Tetragonal Y4InS3 from first principles

This crystal was modelled from Y4InSe3 (I4/mmm) by replacing Se by S.

Our DFT code relaxed the cell in r2SCAN, with our DFT code's soft PAW datasets, plane waves to 500 eV, Gaussian smearing of 0.1 eV. A copy was also relaxed with the hybrid HSE06 (our DFT code) and PBEsol (our DFT code).

Computing times, on virtual CPUs of a shared AMD EPYC server
Method | k-points | One run
r2SCAN (our DFT code) | 9×9×9 | 75 s on 1 CPU
PBEsol (our DFT code) | 9×9×9 | 51 s on 1 CPU
MS0 (VASP) | 9×9×9 | not given
r2SCAN+D3(BJ) (our DFT code) | 9×9×9 | 72 s on 2 CPUs
HSE06 (our DFT code) | 7×7×7 | 32 s on 8 CPUs
HSEsol (our DFT code) | 7×7×7 | 33 s on 8 CPUs
One run is the wall time to compute the 8-atom cell from scratch, at fixed geometry with those k-points, plus any analysis of its bands, orbitals and charges, which differs between methods.

The formation energy's elemental references include the S8 molecule. HSE06 tends to make a metal's bands too wide and its moments too large, so a GGA is often nearer to measurement. The density of states is a broadened average over interpolated bands, and can be 20% or more from the value at the Fermi level itself.

The crystal is tetragonal (I4/mmm). Its primitive cell in JSON:
{"lattice_angstrom": [[-2.8668, 2.8668, 5.7132], [2.8668, -2.8668, 5.7132], [2.8668, 2.8668, -5.7132]], "species": ["S", "S", "S", "Y", "Y", "Y", "Y", "In"], "fractional": [[0.5, 0.5, 0.0], [0.75, 0.25, 0.5], [0.25, 0.75, 0.5], [0.5, 0.0, 0.5], [0.0, 0.5, 0.5], [0.2582, 0.2582, 0.0], [0.7418, 0.7418, 0.0], [0.0, 0.0, 0.0]]}

Method | Formation energy (eV/atom) | Volume per atom (Å³) | Bulk modulus (GPa) | Density of states within 0.4 eV of E_F (states/eV per atom)
r2SCAN | −1.831 | 23.48 | 79 | 0.27
HSE06 | −1.750 | 23.31 | 79 | 0.23
PBEsol | −1.669 | 22.50 | 82 | 0.30

It has no band gap in r2SCAN, and the states at the Fermi level are mainly Y d. It has none in HSE06 or HSEsol either.

At 0 K, PBEsol finds no imaginary vibration at the zone centre, though the machine-learned potential PET-MAD-S 1.6 finds it unstable, with imaginary vibration at the zone centre (down to 32i cm⁻¹).